Relaxed structures: HfSnO4

In HfSnO4, one Hf atom in 4 was replaced by Y, Sb or Bi. All runs used one cell of 24 atoms, in which the atoms and the lattice relaxed.

Y substituting for Hf in HfSnO4 (Cmmm), 1 in 4, relaxed in PBE (VASP):
{"group": "Immm", "cell": {"a": 6.885, "b": 6.986, "c": 13.039}, "sites": [["Hf", "2b", 0, 0.5, 0.5], ["Hf", "4j", 0, 0.5, 0.2514], ["O", "4g", 0, 0.186, 0], ["O", "4h", 0, 0.1937, 0.5], ["O", "8l", 0, 0.1959, 0.2481], ["O", "8m", 0.1926, 0.5, 0.3768], ["O", "8m", 0.2018, 0.5, 0.1363], ["Sn", "4i", 0, 0, 0.1241], ["Sn", "4i", 0, 0, 0.3733], ["Y", "2d", 0, 0.5, 0]]}

Sb substituting for Hf in HfSnO4 (Cmmm), 1 in 4, relaxed in PBE (VASP):
{"group": "Immm", "cell": {"a": 6.869, "b": 6.9, "c": 12.988}, "sites": [["Hf", "2b", 0, 0.5, 0.5], ["Hf", "4j", 0, 0.5, 0.2522], ["O", "4g", 0, 0.1939, 0], ["O", "4h", 0, 0.1951, 0.5], ["O", "8l", 0, 0.1952, 0.2505], ["O", "8m", 0.1928, 0.5, 0.3755], ["O", "8m", 0.1947, 0.5, 0.1273], ["Sb", "2d", 0, 0.5, 0], ["Sn", "4i", 0, 0, 0.1268], ["Sn", "4i", 0, 0, 0.3756]]}

Bi substituting for Hf in HfSnO4 (Cmmm), 1 in 4, relaxed in PBE (VASP):
{"group": "Immm", "cell": {"a": 6.894, "b": 6.943, "c": 13.09}, "sites": [["Bi", "2d", 0, 0.5, 0], ["Hf", "2b", 0, 0.5, 0.5], ["Hf", "4j", 0, 0.5, 0.254], ["O", "4g", 0, 0.1831, 0], ["O", "4h", 0, 0.1938, 0.5], ["O", "8l", 0, 0.1956, 0.2497], ["O", "8m", 0.1927, 0.5, 0.3767], ["O", "8m", 0.2007, 0.5, 0.1352], ["Sn", "4i", 0, 0, 0.1281], ["Sn", "4i", 0, 0, 0.3746]]}
